Magnetic moments of V4AlC3 (P63/mmc)

The starting structure is Materials Project mp-569458.

VASP relaxed the atoms and the lattice in PBE, with PBE PAW potentials (C, Al, V_pv), a 520 eV cutoff, Gaussian smearing of 0.1 eV and 11×11×1 k-points along the computed cell's own vectors. The spins are collinear and spin–orbit coupling is left out, so no moment has an orbital part. An atom's moment is the part within a sphere round it, so the atoms' moments needn't add up to the cell's.

Computing times, on virtual CPUs of a shared server
Method | k-points | Work | Runs | Total CPU time
PBE (VASP) | 11×11×1 | 1 cell of 16 atoms, relaxed | 5 | 29 min
A total includes any relaxation, mostly from another method's geometry, and further runs for band edges, spin states, other properties or references, whose cells and meshes can differ.

The PBE formation energy is against the pure elements, each relaxed by the same method, and has no fitted corrections. In a test on known compounds, such values lay typically 0.05 eV per atom from measured enthalpies, and over 0.18 in one case of ten. It doesn't show whether the crystal is stable against other compounds.

The crystal is hexagonal (P63/mmc). Its 16-atom cell in POSCAR format:
V4AlC3
1.0
2.9222 0 0
-1.4611 2.5307 0
0 0 22.7866
C Al V
6 2 8
Direct
0.6667 0.3333 0.3922
0.3333 0.6667 0.8922
0 0 0.5
0.6667 0.3333 0.1078
0.3333 0.6667 0.6078
0 0 0
0.3333 0.6667 0.25
0.6667 0.3333 0.75
0 0 0.8454
0 0 0.1546
0 0 0.6546
0.6667 0.3333 0.9456
0.3333 0.6667 0.4456
0 0 0.3454
0.3333 0.6667 0.0544
0.6667 0.3333 0.5544

Spin moments in μB, in the same order of atoms:
PBE: 0.00 0.00 0.00 0.00 0.00 0.00 0.00 0.00 0.00 0.00 0.00 0.00 0.00 0.00 0.00 0.00

Net spin moment of the 16-atom cell: PBE gives 0.00 μB
Formation energy: PBE gives −0.509 eV/atom
Volume: PBE gives 10.53 Å³ per atom

In PBE the state given has no atom with a moment of 0.1 μB or more, and no gap or one of under 0.1 eV. Its spins started with sizes of 2.5 μB on V. The crystal was first relaxed from a start with parallel spins, and two other patterns of signs were then tried at that geometry. Both ended with much the same moments as the first. An order that wasn't tried may lie lower. The relaxation kept the symmetry of the atoms and their starting spins. Any distortions of under 0.02 Å were then averaged out.